LaPdGa2Si (Imm2)

The starting structure is a calculated one from the Alexandria database (agm005003295).

Structure relaxed by r2SCAN in our DFT code. Relaxed separately: PBEsol (our DFT code) and the machine-learned potential PET-MAD-S 1.6.

Computing times, on virtual CPUs of a shared AMD EPYC server
Method | k-points | One run
r2SCAN (our DFT code) | 10×10×10 | 91 s on 1 CPU
r2SCAN (GPAW) | 10×10×10 | not given
PBEsol (our DFT code) | 10×10×10 | 58 s on 1 CPU
TASK (VASP) | 10×10×10 | not given
r2SCAN+SOC (our DFT code) | 10×10×10 | 62 s on 4 CPUs
HSE06 (our DFT code) | 10×10×10 | 85 s on 8 CPUs
PET-MAD-S 1.6 | n/a | under 1 s on 1 CPU
One run is the wall time to compute the 5-atom cell from scratch, at fixed geometry with those k-points, plus any analysis of its bands, orbitals and charges, which differs between methods.

The density of states is a broadened average over interpolated bands, and can be 20% or more from the value at the Fermi level itself.

Orthorhombic, Imm2 (No. 44), with a = 4.225 Å, b = 4.240 Å, c = 10.598 Å
Si 2a (0, 0, 0.6168)
Ga 2a (0, 0, 0.3826), 2b (0, 1/2, 0.2499)
Pd 2b (1/2, 0, 0.2398)
La 2a (0, 0, 0.9994)

At 0 K, PBEsol finds no imaginary vibration at the zone centre, though PET-MAD-S 1.6 finds it unstable against strain.

Formation energy (eV/atom): r2SCAN gives −0.781, PBEsol gives −0.776, PET-MAD-S 1.6 gives −0.774
Volume per atom (Å³): r2SCAN gives 18.98, PBEsol gives 18.48, PET-MAD-S 1.6 gives 18.81
Bulk modulus (GPa): PBEsol gives 106
Density of states at E_F (states/eV per atom): r2SCAN gives 0.24, PBEsol gives 0.25
Shear modulus (GPa): PBEsol gives 48
Debye temperature from elasticity (K): PBEsol gives 320
Highest phonon at Γ (cm⁻¹): PBEsol gives 336, PET-MAD-S 1.6 gives 305

It has no band gap in r2SCAN. It has none in HSE06 either.